Relaxed structures: MnAs2

In MnAs2, every Mn atom was replaced by Cr or Fe. Each began in the structure of MnAs2, and the atoms and the lattice relaxed within its symmetry.

MnAs2 (Pnnm), spin-polarized, relaxed in LDA (CP2K):
{"group": "Pnnm", "cell": {"a": 5.315, "b": 5.99, "c": 2.829}, "sites": [["As", "4g", 0.1826, 0.3629, 0], ["Mn", "2a", 0, 0, 0]]}

CrAs2 (Pnnm), spin-polarized, not the ground state, relaxed in PBEsol (our DFT code):
{"group": "Pnnm", "cell": {"a": 5.361, "b": 6.211, "c": 3.01}, "sites": [["As", "4g", 0.1742, 0.3698, 0], ["Cr", "2a", 0, 0, 0]]}

CrAs2 (Pnnm), spin-polarized, not the ground state, relaxed in LDA (CP2K):
{"group": "Pnnm", "cell": {"a": 5.446, "b": 6.178, "c": 2.87}, "sites": [["As", "4g", 0.1725, 0.3663, 0], ["Cr", "2a", 0, 0, 0]]}

FeAs2 (Pnnm), relaxed in HSE06 (our DFT code):
{"group": "Pnnm", "cell": {"a": 5.212, "b": 5.969, "c": 2.839}, "sites": [["As", "4g", 0.178, 0.3643, 0], ["Fe", "2a", 0, 0, 0]]}
